Relaxed structures: Zr2PtNi3Si4

In Zr2PtNi3Si4, every Ni atom was replaced by Co, Ru, Pd or Ir. Each began in the structure of Zr2PtNi3Si4, and the atoms and the lattice relaxed within its symmetry.

Zr2PtNi3Si4 (P-4m2), relaxed in PBEsol (our DFT code):
{"group": "P-4m2", "cell": {"a": 3.872, "c": 9.309}, "sites": [["Ni", "1a", 0, 0, 0], ["Ni", "2g", 0, 0.5, 0.6199], ["Pt", "1b", 0.5, 0.5, 0], ["Si", "1c", 0.5, 0.5, 0.5], ["Si", "1d", 0, 0, 0.5], ["Si", "2g", 0, 0.5, 0.8548], ["Zr", "2g", 0, 0.5, 0.2624]]}

Zr2PtNi3Si4 (P-4m2), relaxed in AM05 (VASP):
{"group": "P-4m2", "cell": {"a": 3.865, "c": 9.306}, "sites": [["Ni", "1a", 0, 0, 0], ["Ni", "2g", 0, 0.5, 0.6202], ["Pt", "1b", 0.5, 0.5, 0], ["Si", "1c", 0.5, 0.5, 0.5], ["Si", "1d", 0, 0, 0.5], ["Si", "2g", 0, 0.5, 0.8547], ["Zr", "2g", 0, 0.5, 0.2624]]}

Zr2PtNi3Si4 (P-4m2), relaxed in vdW-DF2 (VASP):
{"group": "P-4m2", "cell": {"a": 4.021, "c": 9.482}, "sites": [["Ni", "1a", 0, 0, 0], ["Ni", "2g", 0, 0.5, 0.6182], ["Pt", "1b", 0.5, 0.5, 0], ["Si", "1c", 0.5, 0.5, 0.5], ["Si", "1d", 0, 0, 0.5], ["Si", "2g", 0, 0.5, 0.8552], ["Zr", "2g", 0, 0.5, 0.264]]}

Zr2PtNi3Si4 (P-4m2), relaxed in HSE06 (our DFT code):
{"group": "P-4m2", "cell": {"a": 3.885, "c": 9.282}, "sites": [["Ni", "1a", 0, 0, 0], ["Ni", "2g", 0, 0.5, 0.6184], ["Pt", "1b", 0.5, 0.5, 0], ["Si", "1c", 0.5, 0.5, 0.5], ["Si", "1d", 0, 0, 0.5], ["Si", "2g", 0, 0.5, 0.855], ["Zr", "2g", 0, 0.5, 0.2622]]}

Zr2PtNi3Si4 (P-4m2), relaxed in HISS+SOC (our DFT code):
{"group": "P-4m2", "cell": {"a": 3.868, "c": 9.237}, "sites": [["Ni", "1a", 0, 0, 0], ["Ni", "2g", 0, 0.5, 0.6184], ["Pt", "1b", 0.5, 0.5, 0], ["Si", "1c", 0.5, 0.5, 0.5], ["Si", "1d", 0, 0, 0.5], ["Si", "2g", 0, 0.5, 0.8553], ["Zr", "2g", 0, 0.5, 0.2615]]}

Zr2PtCo3Si4 (P-4m2), relaxed in PBEsol (our DFT code):
{"group": "P-4m2", "cell": {"a": 3.823, "c": 9.4}, "sites": [["Co", "1a", 0, 0, 0], ["Co", "2g", 0, 0.5, 0.6216], ["Pt", "1b", 0.5, 0.5, 0], ["Si", "1c", 0.5, 0.5, 0.5], ["Si", "1d", 0, 0, 0.5], ["Si", "2g", 0, 0.5, 0.8513], ["Zr", "2g", 0, 0.5, 0.2616]]}

Zr2PtCo3Si4 (P-4m2), relaxed in AM05 (VASP):
{"group": "P-4m2", "cell": {"a": 3.817, "c": 9.395}, "sites": [["Co", "1a", 0, 0, 0], ["Co", "2g", 0, 0.5, 0.6218], ["Pt", "1b", 0.5, 0.5, 0], ["Si", "1c", 0.5, 0.5, 0.5], ["Si", "1d", 0, 0, 0.5], ["Si", "2g", 0, 0.5, 0.8514], ["Zr", "2g", 0, 0.5, 0.2616]]}

Zr2PtCo3Si4 (P-4m2), relaxed in vdW-DF2 (VASP):
{"group": "P-4m2", "cell": {"a": 3.955, "c": 9.61}, "sites": [["Co", "1a", 0, 0, 0], ["Co", "2g", 0, 0.5, 0.6207], ["Pt", "1b", 0.5, 0.5, 0], ["Si", "1c", 0.5, 0.5, 0.5], ["Si", "1d", 0, 0, 0.5], ["Si", "2g", 0, 0.5, 0.851], ["Zr", "2g", 0, 0.5, 0.2652]]}

Zr2PtCo3Si4 (P-4m2), relaxed in HISS+SOC (our DFT code):
{"group": "P-4m2", "cell": {"a": 3.819, "c": 9.277}, "sites": [["Co", "1a", 0, 0, 0], ["Co", "2g", 0, 0.5, 0.6188], ["Pt", "1b", 0.5, 0.5, 0], ["Si", "1c", 0.5, 0.5, 0.5], ["Si", "1d", 0, 0, 0.5], ["Si", "2g", 0, 0.5, 0.8502], ["Zr", "2g", 0, 0.5, 0.2619]]}

Zr2PtRu3Si4 (P-4m2), unstable to distortion according to a learned potential, relaxed in PBEsol (our DFT code):
{"group": "P-4m2", "cell": {"a": 4.011, "c": 9.609}, "sites": [["Pt", "1b", 0.5, 0.5, 0], ["Ru", "1a", 0, 0, 0], ["Ru", "2g", 0, 0.5, 0.6262], ["Si", "1c", 0.5, 0.5, 0.5], ["Si", "1d", 0, 0, 0.5], ["Si", "2g", 0, 0.5, 0.8625], ["Zr", "2g", 0, 0.5, 0.2533]]}

Zr2PtRu3Si4 (P-4m2), unstable to distortion according to a learned potential, relaxed in AM05 (VASP):
{"group": "P-4m2", "cell": {"a": 4.003, "c": 9.605}, "sites": [["Pt", "1b", 0.5, 0.5, 0], ["Ru", "1a", 0, 0, 0], ["Ru", "2g", 0, 0.5, 0.6264], ["Si", "1c", 0.5, 0.5, 0.5], ["Si", "1d", 0, 0, 0.5], ["Si", "2g", 0, 0.5, 0.8626], ["Zr", "2g", 0, 0.5, 0.2534]]}

Zr2PtRu3Si4 (P-4m2), unstable to distortion according to a learned potential, relaxed in vdW-DF2 (VASP):
{"group": "P-4m2", "cell": {"a": 4.159, "c": 9.801}, "sites": [["Pt", "1b", 0.5, 0.5, 0], ["Ru", "1a", 0, 0, 0], ["Ru", "2g", 0, 0.5, 0.6259], ["Si", "1c", 0.5, 0.5, 0.5], ["Si", "1d", 0, 0, 0.5], ["Si", "2g", 0, 0.5, 0.8628], ["Zr", "2g", 0, 0.5, 0.2588]]}

Zr2PtRu3Si4 (P-4m2), unstable to distortion according to a learned potential, relaxed in HISS+SOC (our DFT code):
{"group": "P-4m2", "cell": {"a": 4.007, "c": 9.535}, "sites": [["Pt", "1b", 0.5, 0.5, 0], ["Ru", "1a", 0, 0, 0], ["Ru", "2g", 0, 0.5, 0.6269], ["Si", "1c", 0.5, 0.5, 0.5], ["Si", "1d", 0, 0, 0.5], ["Si", "2g", 0, 0.5, 0.8636], ["Zr", "2g", 0, 0.5, 0.2579]]}

Zr2PtPd3Si4 (P-4m2), relaxed in PBEsol (our DFT code):
{"group": "P-4m2", "cell": {"a": 3.87, "c": 10.526}, "sites": [["Pd", "1a", 0, 0, 0], ["Pd", "2g", 0, 0.5, 0.6387], ["Pt", "1b", 0.5, 0.5, 0], ["Si", "1c", 0.5, 0.5, 0.5], ["Si", "1d", 0, 0, 0.5], ["Si", "2g", 0, 0.5, 0.859], ["Zr", "2g", 0, 0.5, 0.2325]]}

Zr2PtPd3Si4 (P-4m2), relaxed in AM05 (VASP):
{"group": "P-4m2", "cell": {"a": 3.861, "c": 10.524}, "sites": [["Pd", "1a", 0, 0, 0], ["Pd", "2g", 0, 0.5, 0.6388], ["Pt", "1b", 0.5, 0.5, 0], ["Si", "1c", 0.5, 0.5, 0.5], ["Si", "1d", 0, 0, 0.5], ["Si", "2g", 0, 0.5, 0.8591], ["Zr", "2g", 0, 0.5, 0.2328]]}

Zr2PtPd3Si4 (P-4m2), relaxed in vdW-DF2 (VASP):
{"group": "P-4m2", "cell": {"a": 4.0, "c": 11.045}, "sites": [["Pd", "1a", 0, 0, 0], ["Pd", "2g", 0, 0.5, 0.6406], ["Pt", "1b", 0.5, 0.5, 0], ["Si", "1c", 0.5, 0.5, 0.5], ["Si", "1d", 0, 0, 0.5], ["Si", "2g", 0, 0.5, 0.8578], ["Zr", "2g", 0, 0.5, 0.2196]]}

Zr2PtPd3Si4 (P-4m2), relaxed in HISS+SOC (our DFT code):
{"group": "P-4m2", "cell": {"a": 3.858, "c": 10.571}, "sites": [["Pd", "1a", 0, 0, 0], ["Pd", "2g", 0, 0.5, 0.6392], ["Pt", "1b", 0.5, 0.5, 0], ["Si", "1c", 0.5, 0.5, 0.5], ["Si", "1d", 0, 0, 0.5], ["Si", "2g", 0, 0.5, 0.8596], ["Zr", "2g", 0, 0.5, 0.2293]]}

Zr2PtIr3Si4 (P-4m2), relaxed in PBEsol (our DFT code):
{"group": "P-4m2", "cell": {"a": 3.962, "c": 9.944}, "sites": [["Ir", "1a", 0, 0, 0], ["Ir", "2g", 0, 0.5, 0.6292], ["Pt", "1b", 0.5, 0.5, 0], ["Si", "1c", 0.5, 0.5, 0.5], ["Si", "1d", 0, 0, 0.5], ["Si", "2g", 0, 0.5, 0.8587], ["Zr", "2g", 0, 0.5, 0.2497]]}

Zr2PtIr3Si4 (P-4m2), relaxed in AM05 (VASP):
{"group": "P-4m2", "cell": {"a": 3.952, "c": 9.956}, "sites": [["Ir", "1a", 0, 0, 0], ["Ir", "2g", 0, 0.5, 0.6296], ["Pt", "1b", 0.5, 0.5, 0], ["Si", "1c", 0.5, 0.5, 0.5], ["Si", "1d", 0, 0, 0.5], ["Si", "2g", 0, 0.5, 0.8589], ["Zr", "2g", 0, 0.5, 0.2493]]}

Zr2PtIr3Si4 (P-4m2), relaxed in vdW-DF2 (VASP):
{"group": "P-4m2", "cell": {"a": 4.112, "c": 10.144}, "sites": [["Ir", "1a", 0, 0, 0], ["Ir", "2g", 0, 0.5, 0.6277], ["Pt", "1b", 0.5, 0.5, 0], ["Si", "1c", 0.5, 0.5, 0.5], ["Si", "1d", 0, 0, 0.5], ["Si", "2g", 0, 0.5, 0.8584], ["Zr", "2g", 0, 0.5, 0.2493]]}

Zr2PtIr3Si4 (P-4m2), relaxed in HSE06 (our DFT code):
{"group": "P-4m2", "cell": {"a": 3.961, "c": 9.955}, "sites": [["Ir", "1a", 0, 0, 0], ["Ir", "2g", 0, 0.5, 0.629], ["Pt", "1b", 0.5, 0.5, 0], ["Si", "1c", 0.5, 0.5, 0.5], ["Si", "1d", 0, 0, 0.5], ["Si", "2g", 0, 0.5, 0.8584], ["Zr", "2g", 0, 0.5, 0.2493]]}

Zr2PtIr3Si4 (P-4m2), relaxed in HISS+SOC (our DFT code):
{"group": "P-4m2", "cell": {"a": 3.935, "c": 9.968}, "sites": [["Ir", "1a", 0, 0, 0], ["Ir", "2g", 0, 0.5, 0.6301], ["Pt", "1b", 0.5, 0.5, 0], ["Si", "1c", 0.5, 0.5, 0.5], ["Si", "1d", 0, 0, 0.5], ["Si", "2g", 0, 0.5, 0.8585], ["Zr", "2g", 0, 0.5, 0.2479]]}

Zr2PtIr3Si4 (P-4m2), held on the lattice of Zr2PtNi3Si4, relaxed in r2SCAN (our DFT code):
{"group": "P-4m2", "cell": {"a": 3.885, "c": 9.346}, "sites": [["Ir", "1a", 0, 0, 0], ["Ir", "2g", 0, 0.5, 0.627], ["Pt", "1b", 0.5, 0.5, 0], ["Si", "1c", 0.5, 0.5, 0.5], ["Si", "1d", 0, 0, 0.5], ["Si", "2g", 0, 0.5, 0.8597], ["Zr", "2g", 0, 0.5, 0.2555]]}

Zr2PtIr3Si4 (P-4m2), held on the lattice of Zr2PtNi3Si4, relaxed in PBEsol (our DFT code):
{"group": "P-4m2", "cell": {"a": 3.873, "c": 9.305}, "sites": [["Ir", "1a", 0, 0, 0], ["Ir", "2g", 0, 0.5, 0.6269], ["Pt", "1b", 0.5, 0.5, 0], ["Si", "1c", 0.5, 0.5, 0.5], ["Si", "1d", 0, 0, 0.5], ["Si", "2g", 0, 0.5, 0.8598], ["Zr", "2g", 0, 0.5, 0.2556]]}

Zr2PtIr3Si4 (P-4m2), held on the lattice of Zr2PtNi3Si4, relaxed in AM05 (VASP):
{"group": "P-4m2", "cell": {"a": 3.866, "c": 9.304}, "sites": [["Ir", "1a", 0, 0, 0], ["Ir", "2g", 0, 0.5, 0.6272], ["Pt", "1b", 0.5, 0.5, 0], ["Si", "1c", 0.5, 0.5, 0.5], ["Si", "1d", 0, 0, 0.5], ["Si", "2g", 0, 0.5, 0.8599], ["Zr", "2g", 0, 0.5, 0.2555]]}

Zr2PtIr3Si4 (P-4m2), held on the lattice of Zr2PtNi3Si4, relaxed in vdW-DF2 (VASP):
{"group": "P-4m2", "cell": {"a": 4.02, "c": 9.486}, "sites": [["Ir", "1a", 0, 0, 0], ["Ir", "2g", 0, 0.5, 0.6254], ["Pt", "1b", 0.5, 0.5, 0], ["Si", "1c", 0.5, 0.5, 0.5], ["Si", "1d", 0, 0, 0.5], ["Si", "2g", 0, 0.5, 0.8602], ["Zr", "2g", 0, 0.5, 0.2577]]}

Zr2PtIr3Si4 (P-4m2), held on the lattice of Zr2PtNi3Si4, relaxed in HISS+SOC (our DFT code):
{"group": "P-4m2", "cell": {"a": 3.869, "c": 9.237}, "sites": [["Ir", "1a", 0, 0, 0], ["Ir", "2g", 0, 0.5, 0.6262], ["Pt", "1b", 0.5, 0.5, 0], ["Si", "1c", 0.5, 0.5, 0.5], ["Si", "1d", 0, 0, 0.5], ["Si", "2g", 0, 0.5, 0.8595], ["Zr", "2g", 0, 0.5, 0.2564]]}
